Relaxed structures: Cr2PAs

A uniaxial stress strained Cr2PAs along [010]. Positive strain is tensile. Indices refer to the conventional cell of the ordered crystal (Pmn21). The atoms and the rest of the lattice relaxed, so that the only stress is the imposed one.

Cr2PAs (Pmn21), spin-polarized, relaxed in PBE (VASP):
{"group": "Pmn2_1", "cell": {"a": 3.149, "b": 5.535, "c": 6.079}, "sites": [["As", "2a", 0, 0.941, 0.5665], ["Cr", "2a", 0, 0.2703, 0.3097], ["Cr", "2a", 0, 0.7414, 0.1926], ["P", "2a", 0, 0.4427, 0.9312]]}

Cr2PAs (Pmn21), +1% uniaxial strain along [010], spin-polarized, relaxed in PBE (VASP):
{"group": "Pmn2_1", "cell": {"a": 3.132, "b": 5.59, "c": 6.083}, "sites": [["As", "2a", 0, 0.942, 0.5658], ["Cr", "2a", 0, 0.2691, 0.3094], ["Cr", "2a", 0, 0.7411, 0.1931], ["P", "2a", 0, 0.4441, 0.9318]]}

Cr2PAs (Pmn21), +2% uniaxial strain along [010], spin-polarized, relaxed in PBE (VASP):
{"group": "Pmn2_1", "cell": {"a": 3.115, "b": 5.645, "c": 6.081}, "sites": [["As", "2a", 0, 0.9429, 0.5653], ["Cr", "2a", 0, 0.2685, 0.3092], ["Cr", "2a", 0, 0.7408, 0.1932], ["P", "2a", 0, 0.4449, 0.9323]]}

Cr2PAs (Pmn21), +3% uniaxial strain along [010], spin-polarized, relaxed in PBE (VASP):
{"group": "Pmn2_1", "cell": {"a": 3.1, "b": 5.701, "c": 6.073}, "sites": [["As", "2a", 0, 0.9438, 0.5649], ["Cr", "2a", 0, 0.2685, 0.3092], ["Cr", "2a", 0, 0.7406, 0.1932], ["P", "2a", 0, 0.4457, 0.9327]]}

Cr2PAs (Pmn21), +3% uniaxial strain along [010], other dimensions held, spin-polarized, relaxed in PBE (VASP):
{"group": "Pmn2_1", "cell": {"a": 3.149, "b": 5.701, "c": 6.079}, "sites": [["As", "2a", 0, 0.9446, 0.5663], ["Cr", "2a", 0, 0.2683, 0.3088], ["Cr", "2a", 0, 0.7402, 0.1937], ["P", "2a", 0, 0.4467, 0.9313]]}
